Relaxed structures: TeSe2O6

In TeSe2O6, a fraction x of the Te atoms was replaced by Ti. Every composition used one cell of 18 atoms with 2 of these sites, and the atoms and the lattice relaxed.

TeSe2O6 (P21/c), unstable to distortion according to a learned potential, relaxed in PBEsol (VASP):
{"group": "P2_1/c", "cell": {"a": 4.939, "b": 8.975, "c": 7.112, "beta": 109.54}, "sites": [["O", "4e", 0.0948, 0.5556, 0.2323], ["O", "4e", 0.2584, 0.6644, 0.7002], ["O", "4e", 0.363, 0.1515, 0.0902], ["Se", "4e", 0.3622, 0.6531, 0.1809], ["Te", "2a", 0, 0, 0]]}

TiTeSe4O12 (P-1), relaxed in PBEsol (VASP):
{"group": "P-1", "cell": {"a": 4.832, "b": 6.867, "c": 8.686, "alpha": 90.38, "beta": 92.2, "gamma": 109.76}, "sites": [["O", "2i", 0.0333, 0.7866, 0.8257], ["O", "2i", 0.1387, 0.2548, 0.4704], ["O", "2i", 0.2975, 0.6153, 0.6455], ["O", "2i", 0.3144, 0.9185, 0.1494], ["O", "2i", 0.324, 0.2823, 0.922], ["O", "2i", 0.3829, 0.6492, 0.3384], ["Se", "2i", 0.178, 0.8245, 0.6427], ["Se", "2i", 0.3258, 0.6677, 0.1438], ["Te", "1a", 0, 0, 0], ["Ti", "1h", 0.5, 0.5, 0.5]]}

TiSe2O6 (P21/c), relaxed in r2SCAN (VASP):
{"group": "P2_1/c", "cell": {"a": 4.771, "b": 8.34, "c": 6.819, "beta": 110.69}, "sites": [["O", "4e", 0.1006, 0.5515, 0.2508], ["O", "4e", 0.2602, 0.6617, 0.671], ["O", "4e", 0.3337, 0.1542, 0.0935], ["Se", "4e", 0.3668, 0.6415, 0.1765], ["Ti", "2a", 0, 0, 0]]}
